Nb2TiVO8 (Cmmm)

This crystal was built from W2TiVO8 (Cmmm; itself made from TiO2 by substitution) by replacing W by Nb.

Method
r2SCAN: meta-GGA DFT (our DFT code), gave the structure
PBEsol: plane-wave DFT (our DFT code), relaxed for itself
PET-OMat-S: machine-learned potential, relaxed for itself

Computing times, on virtual CPUs of a shared AMD EPYC server
Method | k-points | One run
r2SCAN (our DFT code) | 7×7×6 | 2.3 min on 1 CPU
r2SCAN (VASP) | 7×7×6 | not given
PBEsol (our DFT code) | 7×7×6 | 80 s on 1 CPU
r2SCAN (our DFT code, second run) | 7×7×6 | 2.2 min on 2 CPUs
HSE06 (our DFT code) | 7×7×6 | 71 s on 8 CPUs
HISS (our DFT code) | 7×7×6 | 89 s on 8 CPUs
PET-OMat-S | n/a | under 1 s on 1 CPU
One run is the wall time to compute the 12-atom cell from scratch, at fixed geometry with those k-points, plus any analysis of its bands, orbitals and charges, which differs between methods.

r2SCAN tends to overstate a metal's moments. r2SCAN often misses the gap of magnetic compounds like this one. The density of states is a broadened average over interpolated bands, and can be 20% or more from the value at the Fermi level itself. Bulk Nb2TiVO8 was computed with parallel spins. At its relaxed geometry under PBEsol, the lower of two antiparallel starts ends within 15 meV per magnetic atom, so the true order is left open. That test may not hold for r2SCAN, which finds much larger moments.

Structure
Orthorhombic, Cmmm (No. 65), with a = 6.581 Å, b = 6.679 Å, c = 6.063 Å
O 4i (0, 0.300, 0), 8o (0.199, 0, 0.241), 4j (0, 0.302, 1/2)
Ti 2a (0, 0, 0)
V 2d (0, 0, 1/2)
Nb 4l (0, 1/2, 0.252)

Stability
At 0 K, PET-OMat-S finds a vibration that is very soft or unstable.

Properties
Formation energy (eV/atom): r2SCAN gives −2.931, PBEsol gives −2.711
Spin moment per atom (μB): r2SCAN gives 0.24, PBEsol gives 0.21
Volume per atom (Å³): r2SCAN gives 11.10, PBEsol gives 10.90, PET-OMat-S gives 11.59
Bulk modulus (GPa): PET-OMat-S gives 189
Density of states within 0.4 eV of E_F (states/eV per atom): r2SCAN gives 0.35, PBEsol gives 0.46

It has no band gap in r2SCAN, and the states at the Fermi level are mainly V d and Nb d. PBEsol+DMFT in the program w2dynamics has no result, as it moved more charge than its fixed density allows.